Relaxed structures: La3Sn7

Films of La3Sn7 with (100) faces were cut to different thicknesses. Each has the bulk's composition, and bare surfaces. The in-plane lattice was held at the bulk's, and all atoms relaxed.

La3Sn7 (Cmmm), relaxed in LDA:
{"group": "Cmmm", "cell": {"a": 4.527, "b": 25.571, "c": 4.616}, "sites": [["La", "2a", 0, 0, 0], ["La", "4i", 0, 0.1849, 0], ["Sn", "2c", 0, 0.5, 0.5], ["Sn", "4i", 0, 0.4055, 0], ["Sn", "4j", 0, 0.0954, 0.5], ["Sn", "4j", 0, 0.2891, 0.5]]}

The (100) surface of La3Sn7 (Cmmm), 6.8 Å film, relaxed in LDA:
30
Lattice="25.571 0 0 0 4.616 0 0 0 17.5269" pbc="T T F"
Sn 2.261 0 6.421
Sn 23.31 0 6.421
Sn 0 2.308 6.355
La 7.999 0 6.478
La 17.572 0 6.478
Sn 5.613 2.308 6.527
Sn 10.345 2.308 6.54
Sn 15.226 2.308 6.54
Sn 19.958 2.308 6.527
La 12.785 0 6.623
La 0 0 8.763
La 4.647 0 8.763
Sn 10.278 0 8.763
Sn 15.293 0 8.763
La 20.924 0 8.763
Sn 2.32 2.308 8.763
Sn 7.41 2.308 8.763
Sn 12.785 2.308 8.763
Sn 18.161 2.308 8.763
Sn 23.251 2.308 8.763
La 12.785 0 10.903
La 7.999 0 11.049
La 17.572 0 11.049
Sn 5.613 2.308 11
Sn 10.345 2.308 10.987
Sn 15.226 2.308 10.987
Sn 19.958 2.308 11
Sn 2.261 0 11.106
Sn 23.31 0 11.106
Sn 0 2.308 11.172

The (100) surface of La3Sn7 (Cmmm), 9.1 Å film, relaxed in LDA:
40
Lattice="25.571 0 0 0 4.616 0 0 0 19.7903" pbc="T T F"
Sn 0 2.308 6.329
Sn 2.212 0 6.396
Sn 23.359 0 6.396
La 7.964 0 6.481
La 12.785 0 6.481
La 17.607 0 6.481
Sn 5.659 2.308 6.556
Sn 10.333 2.308 6.586
Sn 15.238 2.308 6.586
Sn 19.912 2.308 6.556
Sn 2.318 2.308 8.541
Sn 23.253 2.308 8.541
Sn 12.785 2.308 8.627
La 4.645 0 8.742
Sn 10.323 0 8.651
Sn 15.248 0 8.651
La 20.926 0 8.742
Sn 7.43 2.308 8.819
Sn 18.141 2.308 8.819
La 0 0 9.021
La 12.785 0 10.77
La 8.14 0 11.049
La 17.431 0 11.049
Sn 5.356 2.308 10.971
Sn 20.215 2.308 10.971
Sn 2.462 0 11.139
Sn 23.109 0 11.139
Sn 0 2.308 11.163
Sn 10.467 2.308 11.249
Sn 15.104 2.308 11.249
Sn 2.452 2.308 13.204
Sn 7.127 2.308 13.234
Sn 18.444 2.308 13.234
Sn 23.119 2.308 13.204
La 0 0 13.309
La 4.822 0 13.309
La 20.749 0 13.309
Sn 10.573 0 13.395
Sn 14.998 0 13.395
Sn 12.785 2.308 13.461
